Relaxed structures: InGaAl2N3P

The In and Ga atoms of InGaAl2N3P were arranged in different patterns on the sites that they share. All patterns used one cell of 16 atoms with 4 of these sites, and the atoms and the lattice relaxed.

InGaAl2N3P (Ima2), relaxed in r2SCAN (VASP):
{"group": "Ima2", "cell": {"a": 6.899, "b": 6.727, "c": 9.645}, "sites": [["Al", "8c", 0.025, 0.7498, 0.4961], ["Ga", "4b", 0.25, 0.5147, 0.2267], ["In", "4b", 0.25, 0.522, 0.7233], ["N", "4a", 0, 0, 0.0896], ["N", "4a", 0, 0, 0.6053], ["N", "4b", 0.25, 0.7377, 0.3776], ["P", "4b", 0.25, 0.2427, 0.8702]]}

InGaAl2N3P (Ima2), relaxed in PBEsol (Quantum ESPRESSO):
{"group": "Ima2", "cell": {"a": 6.897, "b": 6.724, "c": 9.614}, "sites": [["Al", "8c", 0.0255, 0.7495, 0.5036], ["Ga", "4b", 0.25, 0.5151, 0.2738], ["In", "4b", 0.25, 0.5221, 0.7771], ["N", "4a", 0, 0, 0.4098], ["N", "4a", 0, 0, 0.8939], ["N", "4b", 0.25, 0.7375, 0.1237], ["P", "4b", 0.25, 0.2428, 0.6296]]}

InGaAl2N3P (Imm2), relaxed in r2SCAN (VASP):
{"group": "Imm2", "cell": {"a": 6.718, "b": 6.919, "c": 9.615}, "sites": [["Al", "4d", 0, 0.2216, 0.739], ["Al", "4d", 0, 0.2275, 0.2422], ["Ga", "4c", 0.2353, 0, 0.5121], ["In", "4c", 0.2293, 0, 0.0155], ["N", "2a", 0, 0, 0.3675], ["N", "2a", 0, 0, 0.852], ["N", "8e", 0.2493, 0.266, 0.1389], ["P", "2b", 0, 0.5, 0.3638], ["P", "2b", 0, 0.5, 0.869]]}

InGaAl2N3P (Imm2), relaxed in PBEsol (Quantum ESPRESSO):
{"group": "Imm2", "cell": {"a": 6.711, "b": 6.919, "c": 9.587}, "sites": [["Al", "4d", 0, 0.2739, 0.762], ["Al", "4d", 0, 0.2784, 0.2649], ["Ga", "4c", 0.2349, 0.5, 0.4916], ["In", "4c", 0.2294, 0.5, 0.9876], ["N", "2b", 0, 0.5, 0.1502], ["N", "2b", 0, 0.5, 0.635], ["N", "8e", 0.2492, 0.234, 0.8657], ["P", "2a", 0, 0, 0.1352], ["P", "2a", 0, 0, 0.6407]]}
